Relaxed structures: CBr4

In CBr4 at 8 GPa, every C atom was replaced by Si or Ge. Each began in the structure of CBr4, and the atoms and the lattice relaxed at 8 GPa within its symmetry.

SiBr4 (C2/c), at 8 GPa, relaxed in HSE06+D3 (VASP):
{"group": "C2/c", "cell": {"a": 11.035, "b": 4.963, "c": 9.863, "beta": 116.65}, "sites": [["Br", "8f", 0.1274, 0.4946, 0.9413], ["Br", "8f", 0.1285, 0.0089, 0.1885], ["Si", "4e", 0, 0.2578, 0.25]]}

SiBr4 (C2/c), at 8 GPa, relaxed in rVV10 (our DFT code):
{"group": "C2/c", "cell": {"a": 11.078, "b": 4.955, "c": 9.873, "beta": 116.58}, "sites": [["Br", "8f", 0.1289, 0.008, 0.9443], ["Br", "8f", 0.1299, 0.4981, 0.1872], ["Si", "4e", 0, 0.2442, 0.25]]}

SiBr4 (C2/c), at 8 GPa, relaxed in r2SCAN+D3(BJ) (our DFT code):
{"group": "C2/c", "cell": {"a": 11.015, "b": 4.944, "c": 9.839, "beta": 116.61}, "sites": [["Br", "8f", 0.1278, 0.494, 0.9422], ["Br", "8f", 0.1288, 0.0057, 0.1879], ["Si", "4e", 0, 0.2565, 0.25]]}

SiBr4 (C2/c), at 8 GPa, relaxed in LDA (CP2K):
{"group": "C2/c", "cell": {"a": 10.88, "b": 4.839, "c": 9.669, "beta": 116.56}, "sites": [["Br", "8f", 0.1295, 0.0092, 0.9462], ["Br", "8f", 0.1303, 0.4966, 0.6861], ["Si", "4e", 0, 0.2459, 0.25]]}

GeBr4 (C2/c), at 8 GPa, relaxed in HSE06+D3 (VASP):
{"group": "C2/c", "cell": {"a": 11.199, "b": 4.97, "c": 9.909, "beta": 116.48}, "sites": [["Br", "8f", 0.1309, 0.0118, 0.9476], ["Br", "8f", 0.1315, 0.4958, 0.6859], ["Ge", "4e", 0, 0.2454, 0.25]]}

GeBr4 (C2/c), at 8 GPa, relaxed in rVV10 (our DFT code):
{"group": "C2/c", "cell": {"a": 11.245, "b": 4.968, "c": 9.92, "beta": 116.42}, "sites": [["Br", "8f", 0.1331, 0.0159, 0.9518], ["Br", "8f", 0.1332, 0.4857, 0.6839], ["Ge", "4e", 0, 0.2476, 0.25]]}

GeBr4 (C2/c), at 8 GPa, relaxed in r2SCAN+D3(BJ) (our DFT code):
{"group": "C2/c", "cell": {"a": 11.163, "b": 4.957, "c": 9.887, "beta": 116.46}, "sites": [["Br", "8f", 0.1314, 0.0125, 0.9484], ["Br", "8f", 0.1319, 0.4926, 0.6853], ["Ge", "4e", 0, 0.2464, 0.25]]}

GeBr4 (C2/c), at 8 GPa, relaxed in LDA (CP2K):
{"group": "C2/c", "cell": {"a": 11.011, "b": 4.857, "c": 9.696, "beta": 116.43}, "sites": [["Br", "8f", 0.1327, 0.0154, 0.952], ["Br", "8f", 0.1328, 0.4853, 0.6838], ["Ge", "4e", 0, 0.2478, 0.25]]}
